Relaxed structures: Li2VAlO4

Films of Li2VAlO4 with (100) faces were cut to different thicknesses. Each has the bulk's composition, and bare surfaces. Indices refer to the conventional cell of the ordered crystal (Pmmn). The in-plane lattice was held at the bulk's, and all atoms relaxed.

The (100) surface of Li2VAlO4 (Pmmn), 4.0 Å film, spin-polarized, relaxed in PBEsol:
16
Lattice="5.8974 0 0 0 6.5114 0 0 0 15.0216" pbc="T T F"
O 1.109 1.706 6.338
O 1.109 4.805 6.338
Li 4.917 1.691 6.38
Li 4.917 4.821 6.38
V 1.963 0 6.53
O 3.846 0 6.504
O 3.732 3.256 6.535
Al 1.944 3.256 6.692
Al 3.953 0 8.329
O 2.166 0 8.486
O 2.052 3.256 8.517
V 3.935 3.256 8.492
Li 0.98 1.565 8.642
Li 0.98 4.947 8.642
O 4.788 1.55 8.684
O 4.788 4.962 8.684

The (100) surface of Li2VAlO4 (Pmmn), 6.1 Å film, spin-polarized, relaxed in PBEsol:
24
Lattice="5.8974 0 0 0 6.5114 0 0 0 17.0431" pbc="T T F"
O 1.138 1.713 6.353
Li 4.875 1.685 6.443
O 1.138 4.798 6.353
Li 4.875 4.826 6.443
V 1.971 0 6.536
O 3.736 3.256 6.477
O 3.803 0 6.624
Al 1.987 3.256 6.64
O 2.107 0 8.522
Al 3.977 0 8.522
Li 0.888 1.579 8.522
O 4.878 1.587 8.522
O 2.03 3.256 8.522
V 3.974 3.256 8.522
Li 0.888 4.932 8.522
O 4.878 4.924 8.522
O 3.803 0 10.419
Al 1.987 3.256 10.403
V 1.971 0 10.507
Li 4.875 1.685 10.601
O 3.736 3.256 10.566
Li 4.875 4.826 10.601
O 1.138 1.713 10.69
O 1.138 4.798 10.69

The (100) surface of Li2VAlO4 (Pmmn), 8.1 Å film, spin-polarized, relaxed in PBEsol:
32
Lattice="5.8974 0 0 0 6.5114 0 0 0 19.0647" pbc="T T F"
O 1.127 1.717 6.368
Li 4.883 1.677 6.427
O 1.127 4.794 6.368
Li 4.883 4.834 6.427
V 1.969 0 6.524
O 3.727 3.256 6.499
O 3.81 0 6.578
Al 1.971 3.256 6.678
O 2.139 0 8.498
Al 3.962 0 8.469
Li 0.917 1.58 8.54
O 4.855 1.571 8.519
V 3.972 3.256 8.496
Li 0.917 4.932 8.54
O 4.855 4.94 8.519
O 2.062 3.256 8.562
O 3.835 0 10.502
O 1.043 1.684 10.546
Li 4.98 1.676 10.525
O 1.043 4.827 10.546
Li 4.98 4.835 10.525
V 1.926 0 10.569
Al 1.936 3.256 10.595
O 3.758 3.256 10.567
Al 3.926 0 12.387
O 2.087 3.256 12.486
V 3.928 3.256 12.541
O 2.171 0 12.566
Li 1.014 1.578 12.637
Li 1.014 4.933 12.637
O 4.771 1.539 12.696
O 4.771 4.973 12.696

The (100) surface of Li2VAlO4 (Pmmn), 10.1 Å film, spin-polarized, relaxed in PBEsol:
40
Lattice="5.8974 0 0 0 6.5114 0 0 0 21.0862" pbc="T T F"
O 1.132 1.715 6.363
Li 4.881 1.679 6.427
O 1.132 4.796 6.363
Li 4.881 4.832 6.427
V 1.972 0 6.528
O 3.734 3.256 6.482
O 3.809 0 6.588
Al 1.981 3.256 6.662
O 2.14 0 8.508
Al 3.966 0 8.484
Li 0.909 1.586 8.531
O 4.857 1.569 8.524
O 2.058 3.256 8.543
V 3.971 3.256 8.499
Li 0.909 4.925 8.531
O 4.857 4.943 8.524
V 1.938 0 10.543
O 3.807 0 10.543
O 1.068 1.695 10.543
Li 4.945 1.659 10.543
Al 1.953 3.256 10.543
O 3.745 3.256 10.543
O 1.068 4.816 10.543
Li 4.945 4.853 10.543
O 2.058 3.256 12.544
O 2.14 0 12.579
Al 3.966 0 12.603
Li 0.909 1.586 12.556
O 4.857 1.569 12.562
V 3.971 3.256 12.587
Li 0.909 4.925 12.556
O 4.857 4.943 12.562
Al 1.981 3.256 14.424
O 3.809 0 14.498
V 1.972 0 14.558
O 3.734 3.256 14.604
O 1.132 1.715 14.723
Li 4.881 1.679 14.659
O 1.132 4.796 14.723
Li 4.881 4.832 14.659
